Tetragonal CaFeCoSiGe from first principles

This crystal was built from CaCo2SiGe (I4mm) by making a 2 + 2 superlattice of Co and Ru (001) planes, then replacing Ru by Fe.

r2SCAN: meta-GGA DFT (VASP), gave the structure
PBEsol: plane-wave DFT (VASP), relaxed for itself
MACE-MPA-0: machine-learned potential, relaxed for itself

Computing times, on virtual CPUs of a shared AMD EPYC server
Method | k-points | One run
r2SCAN (VASP) | 7×7×2 | 21 min on 16 CPUs
PBEsol (VASP) | 7×7×2 | 6.6 min on 16 CPUs
MACE-MPA-0 | n/a | under 1 s on 1 CPU
One run is the wall time to compute the 20-atom cell from scratch, at fixed geometry with those k-points, plus any analysis of its bands, orbitals and charges, which differs between methods.

r2SCAN tends to overstate a metal's moments. The spins were started parallel, and another order may lie lower.

The crystal is tetragonal (P4mm). Its primitive cell in fractional coordinates:
a, b, c = 3.904, 3.904, 20.774 Å; α, β, γ = 90°, 90°, 90°
Si 0 0 0.1878
Si 0 0 0.6832
Si 0.5 0.5 0.4452
Si 0.5 0.5 0.9277
Ca 0.5 0.5 0.2498
Ca 0.5 0.5 0.7498
Ca 0 0 0.5075
Ca 0 0 0.9922
Fe 0.5 0 0.1231
Fe 0 0.5 0.3813
Fe 0 0.5 0.1231
Fe 0.5 0 0.3813
Co 0.5 0 0.6309
Co 0 0.5 0.8741
Co 0 0.5 0.6309
Co 0.5 0 0.8741
Ge 0.5 0.5 0.0531
Ge 0.5 0.5 0.5698
Ge 0 0 0.3106
Ge 0 0 0.814

Method | Formation energy (eV/atom) | Spin moment per atom (μB) | Volume per atom (Å³) | Bulk modulus (GPa)
r2SCAN | −0.408 | 0.44 | 15.83 | n/a
PBEsol | −0.521 | 0.18 | 15.23 | n/a
MACE-MPA-0 | −0.455 | n/a | 15.82 | 99

It has no band gap in r2SCAN, and the states at the Fermi level are mainly Fe d and Co d. VdW-DF2 in the program VASP disagrees on the volume per atom, giving 16.94 Å³.

At 0 K, MACE-MPA-0 finds no imaginary vibration in a supercell of 80 atoms.